Relaxed structures: TiNi4Al5

In TiNi4Al5, one Ni atom in 16 (site 2 of 2) was replaced by Co, Zn or Ag. All runs used one cell of 40 atoms, in which the atoms and the lattice relaxed.

TiNi4Al5 (P4/mmm), relaxed in r2SCAN:
{"group": "P4/mmm", "cell": {"a": 2.847, "c": 15.527}, "sites": [["Al", "1d", 0.5, 0.5, 0.5], ["Al", "2h", 0.5, 0.5, 0.1275], ["Al", "2h", 0.5, 0.5, 0.3137], ["Ni", "2g", 0, 0, 0.2209], ["Ni", "2g", 0, 0, 0.4069], ["Ti", "1a", 0, 0, 0]]}

TiNi4Al5 (P4/mmm), relaxed in PBEsol:
{"group": "P4/mmm", "cell": {"a": 2.841, "c": 15.514}, "sites": [["Al", "1d", 0.5, 0.5, 0.5], ["Al", "2h", 0.5, 0.5, 0.1264], ["Al", "2h", 0.5, 0.5, 0.3132], ["Ni", "2g", 0, 0, 0.2201], ["Ni", "2g", 0, 0, 0.4066], ["Ti", "1a", 0, 0, 0]]}

TiNi4Al5 (P4/mmm), relaxed in r2SCAN+rVV10:
{"group": "P4/mmm", "cell": {"a": 2.841, "c": 15.497}, "sites": [["Al", "1d", 0.5, 0.5, 0.5], ["Al", "2h", 0.5, 0.5, 0.1275], ["Al", "2h", 0.5, 0.5, 0.3137], ["Ni", "2g", 0, 0, 0.221], ["Ni", "2g", 0, 0, 0.4069], ["Ti", "1a", 0, 0, 0]]}

Co substituting for Ni (site 2 of 2) in TiNi4Al5 (P4/mmm), 1 in 16, relaxed in r2SCAN:
{"group": "I4mm", "cell": {"a": 5.696, "c": 30.985}, "sites": [["Al", "8c", 0.2489, 0.2489, 0.1572], ["Al", "8c", 0.2491, 0.2491, 0.2497], ["Al", "8c", 0.2497, 0.2497, 0.843], ["Al", "8c", 0.2498, 0.2498, 0.564], ["Al", "8c", 0.2498, 0.2498, 0.4362], ["Co", "2a", 0, 0, 0.2037], ["Ni", "2a", 0, 0, 0.111], ["Ni", "2a", 0, 0, 0.2959], ["Ni", "2a", 0, 0, 0.389], ["Ni", "2a", 0, 0, 0.6112], ["Ni", "2a", 0, 0, 0.7034], ["Ni", "2a", 0, 0, 0.7959], ["Ni", "2a", 0, 0, 0.8894], ["Ni", "4b", 0, 0.5, 0.1105], ["Ni", "4b", 0, 0.5, 0.2035], ["Ni", "4b", 0, 0.5, 0.2966], ["Ni", "4b", 0, 0.5, 0.3894], ["Ti", "2a", 0, 0, 0.0002], ["Ti", "2a", 0, 0, 0.5003], ["Ti", "4b", 0, 0.5, 0.5]]}

Co substituting for Ni (site 2 of 2) in TiNi4Al5 (P4/mmm), 1 in 16, relaxed in PBEsol:
{"group": "I4mm", "cell": {"a": 5.681, "c": 30.992}, "sites": [["Al", "8c", 0.2487, 0.2487, 0.157], ["Al", "8c", 0.2489, 0.2489, 0.2496], ["Al", "8c", 0.2496, 0.2496, 0.5634], ["Al", "8c", 0.2498, 0.2498, 0.8432], ["Al", "8c", 0.2499, 0.2499, 0.4367], ["Co", "2a", 0, 0, 0.2035], ["Ni", "2a", 0, 0, 0.1104], ["Ni", "2a", 0, 0, 0.2962], ["Ni", "2a", 0, 0, 0.3896], ["Ni", "2a", 0, 0, 0.6108], ["Ni", "2a", 0, 0, 0.7033], ["Ni", "2a", 0, 0, 0.7959], ["Ni", "2a", 0, 0, 0.8898], ["Ni", "4b", 0, 0.5, 0.1101], ["Ni", "4b", 0, 0.5, 0.2033], ["Ni", "4b", 0, 0.5, 0.2967], ["Ni", "4b", 0, 0.5, 0.3899], ["Ti", "2a", 0, 0, 0.0002], ["Ti", "2a", 0, 0, 0.5003], ["Ti", "4b", 0, 0.5, 0.5]]}

Co substituting for Ni (site 2 of 2) in TiNi4Al5 (P4/mmm), 1 in 16, relaxed in r2SCAN+rVV10:
{"group": "I4mm", "cell": {"a": 5.684, "c": 30.922}, "sites": [["Al", "8c", 0.2489, 0.2489, 0.1572], ["Al", "8c", 0.2492, 0.2492, 0.2497], ["Al", "8c", 0.2497, 0.2497, 0.8429], ["Al", "8c", 0.2498, 0.2498, 0.564], ["Al", "8c", 0.2498, 0.2498, 0.4362], ["Co", "2a", 0, 0, 0.2037], ["Ni", "2a", 0, 0, 0.111], ["Ni", "2a", 0, 0, 0.2959], ["Ni", "2a", 0, 0, 0.389], ["Ni", "2a", 0, 0, 0.6112], ["Ni", "2a", 0, 0, 0.7034], ["Ni", "2a", 0, 0, 0.7959], ["Ni", "2a", 0, 0, 0.8894], ["Ni", "4b", 0, 0.5, 0.1105], ["Ni", "4b", 0, 0.5, 0.2035], ["Ni", "4b", 0, 0.5, 0.2966], ["Ni", "4b", 0, 0.5, 0.3894], ["Ti", "2a", 0, 0, 0.0002], ["Ti", "2a", 0, 0, 0.5003], ["Ti", "4b", 0, 0.5, 0.5]]}

Zn substituting for Ni (site 2 of 2) in TiNi4Al5 (P4/mmm), 1 in 16, relaxed in r2SCAN:
{"group": "I4mm", "cell": {"a": 5.728, "c": 30.98}, "sites": [["Al", "8c", 0.2429, 0.2429, 0.6553], ["Al", "8c", 0.2438, 0.2438, 0.7515], ["Al", "8c", 0.2478, 0.2478, 0.0631], ["Al", "8c", 0.2488, 0.2488, 0.3438], ["Al", "8c", 0.2499, 0.2499, 0.9363], ["Ni", "2a", 0, 0, 0.1113], ["Ni", "2a", 0, 0, 0.2964], ["Ni", "2a", 0, 0, 0.39], ["Ni", "2a", 0, 0, 0.6075], ["Ni", "2a", 0, 0, 0.7036], ["Ni", "2a", 0, 0, 0.799], ["Ni", "2a", 0, 0, 0.8898], ["Ni", "4b", 0, 0.5, 0.1099], ["Ni", "4b", 0, 0.5, 0.2034], ["Ni", "4b", 0, 0.5, 0.2971], ["Ni", "4b", 0, 0.5, 0.3898], ["Ti", "2a", 0, 0, 0.4998], ["Ti", "2a", 0, 0, 0.9994], ["Ti", "4b", 0, 0.5, 0.4998], ["Zn", "2a", 0, 0, 0.2031]]}

Zn substituting for Ni (site 2 of 2) in TiNi4Al5 (P4/mmm), 1 in 16, relaxed in PBEsol:
{"group": "I4mm", "cell": {"a": 5.717, "c": 30.953}, "sites": [["Al", "8c", 0.2429, 0.2429, 0.655], ["Al", "8c", 0.2438, 0.2438, 0.7516], ["Al", "8c", 0.2477, 0.2477, 0.0625], ["Al", "8c", 0.2487, 0.2487, 0.3441], ["Al", "8c", 0.25, 0.25, 0.9369], ["Ni", "2a", 0, 0, 0.1109], ["Ni", "2a", 0, 0, 0.2965], ["Ni", "2a", 0, 0, 0.3904], ["Ni", "2a", 0, 0, 0.607], ["Ni", "2a", 0, 0, 0.7035], ["Ni", "2a", 0, 0, 0.7992], ["Ni", "2a", 0, 0, 0.8902], ["Ni", "4b", 0, 0.5, 0.1094], ["Ni", "4b", 0, 0.5, 0.2033], ["Ni", "4b", 0, 0.5, 0.2972], ["Ni", "4b", 0, 0.5, 0.3902], ["Ti", "2a", 0, 0, 0.4999], ["Ti", "2a", 0, 0, 0.9994], ["Ti", "4b", 0, 0.5, 0.4998], ["Zn", "2a", 0, 0, 0.203]]}

Zn substituting for Ni (site 2 of 2) in TiNi4Al5 (P4/mmm), 1 in 16, relaxed in r2SCAN+rVV10:
{"group": "I4mm", "cell": {"a": 5.716, "c": 30.915}, "sites": [["Al", "8c", 0.243, 0.243, 0.6553], ["Al", "8c", 0.2438, 0.2438, 0.7515], ["Al", "8c", 0.2478, 0.2478, 0.0631], ["Al", "8c", 0.2488, 0.2488, 0.3438], ["Al", "8c", 0.25, 0.25, 0.9364], ["Ni", "2a", 0, 0, 0.1113], ["Ni", "2a", 0, 0, 0.2964], ["Ni", "2a", 0, 0, 0.39], ["Ni", "2a", 0, 0, 0.6076], ["Ni", "2a", 0, 0, 0.7036], ["Ni", "2a", 0, 0, 0.799], ["Ni", "2a", 0, 0, 0.8898], ["Ni", "4b", 0, 0.5, 0.1099], ["Ni", "4b", 0, 0.5, 0.2034], ["Ni", "4b", 0, 0.5, 0.297], ["Ni", "4b", 0, 0.5, 0.3898], ["Ti", "2a", 0, 0, 0.4998], ["Ti", "2a", 0, 0, 0.9994], ["Ti", "4b", 0, 0.5, 0.4998], ["Zn", "2a", 0, 0, 0.2031]]}

Ag substituting for Ni (site 2 of 2) in TiNi4Al5 (P4/mmm), 1 in 16, relaxed in r2SCAN:
{"group": "I4mm", "cell": {"a": 5.73, "c": 31.169}, "sites": [["Ag", "2a", 0, 0, 0.2033], ["Al", "8c", 0.2409, 0.2409, 0.6542], ["Al", "8c", 0.2411, 0.2411, 0.7526], ["Al", "8c", 0.2477, 0.2477, 0.0623], ["Al", "8c", 0.2485, 0.2485, 0.3445], ["Al", "8c", 0.2499, 0.2499, 0.9364], ["Ni", "2a", 0, 0, 0.1099], ["Ni", "2a", 0, 0, 0.2974], ["Ni", "2a", 0, 0, 0.3905], ["Ni", "2a", 0, 0, 0.6063], ["Ni", "2a", 0, 0, 0.7034], ["Ni", "2a", 0, 0, 0.8004], ["Ni", "2a", 0, 0, 0.8902], ["Ni", "4b", 0, 0.5, 0.109], ["Ni", "4b", 0, 0.5, 0.2034], ["Ni", "4b", 0, 0.5, 0.2979], ["Ni", "4b", 0, 0.5, 0.3903], ["Ti", "2a", 0, 0, 0.4995], ["Ti", "2a", 0, 0, 0.999], ["Ti", "4b", 0, 0.5, 0.4994]]}

Ag substituting for Ni (site 2 of 2) in TiNi4Al5 (P4/mmm), 1 in 16, relaxed in PBEsol:
{"group": "I4mm", "cell": {"a": 5.718, "c": 31.137}, "sites": [["Ag", "2a", 0, 0, 0.2032], ["Al", "8c", 0.241, 0.241, 0.654], ["Al", "8c", 0.2412, 0.2412, 0.7525], ["Al", "8c", 0.2476, 0.2476, 0.0618], ["Al", "8c", 0.2484, 0.2484, 0.3447], ["Al", "8c", 0.2499, 0.2499, 0.937], ["Ni", "2a", 0, 0, 0.1097], ["Ni", "2a", 0, 0, 0.2973], ["Ni", "2a", 0, 0, 0.3909], ["Ni", "2a", 0, 0, 0.6059], ["Ni", "2a", 0, 0, 0.7033], ["Ni", "2a", 0, 0, 0.8005], ["Ni", "2a", 0, 0, 0.8905], ["Ni", "4b", 0, 0.5, 0.1086], ["Ni", "4b", 0, 0.5, 0.2033], ["Ni", "4b", 0, 0.5, 0.298], ["Ni", "4b", 0, 0.5, 0.3907], ["Ti", "2a", 0, 0, 0.4995], ["Ti", "2a", 0, 0, 0.999], ["Ti", "4b", 0, 0.5, 0.4994]]}

Ag substituting for Ni (site 2 of 2) in TiNi4Al5 (P4/mmm), 1 in 16, relaxed in r2SCAN+rVV10:
{"group": "I4mm", "cell": {"a": 5.718, "c": 31.106}, "sites": [["Ag", "2a", 0, 0, 0.2033], ["Al", "8c", 0.2409, 0.2409, 0.6542], ["Al", "8c", 0.2412, 0.2412, 0.7525], ["Al", "8c", 0.2477, 0.2477, 0.0623], ["Al", "8c", 0.2485, 0.2485, 0.3444], ["Al", "8c", 0.2499, 0.2499, 0.9365], ["Ni", "2a", 0, 0, 0.1099], ["Ni", "2a", 0, 0, 0.2974], ["Ni", "2a", 0, 0, 0.3905], ["Ni", "2a", 0, 0, 0.6063], ["Ni", "2a", 0, 0, 0.7034], ["Ni", "2a", 0, 0, 0.8004], ["Ni", "2a", 0, 0, 0.8902], ["Ni", "4b", 0, 0.5, 0.109], ["Ni", "4b", 0, 0.5, 0.2034], ["Ni", "4b", 0, 0.5, 0.2979], ["Ni", "4b", 0, 0.5, 0.3903], ["Ti", "2a", 0, 0, 0.4995], ["Ti", "2a", 0, 0, 0.999], ["Ti", "4b", 0, 0.5, 0.4994]]}
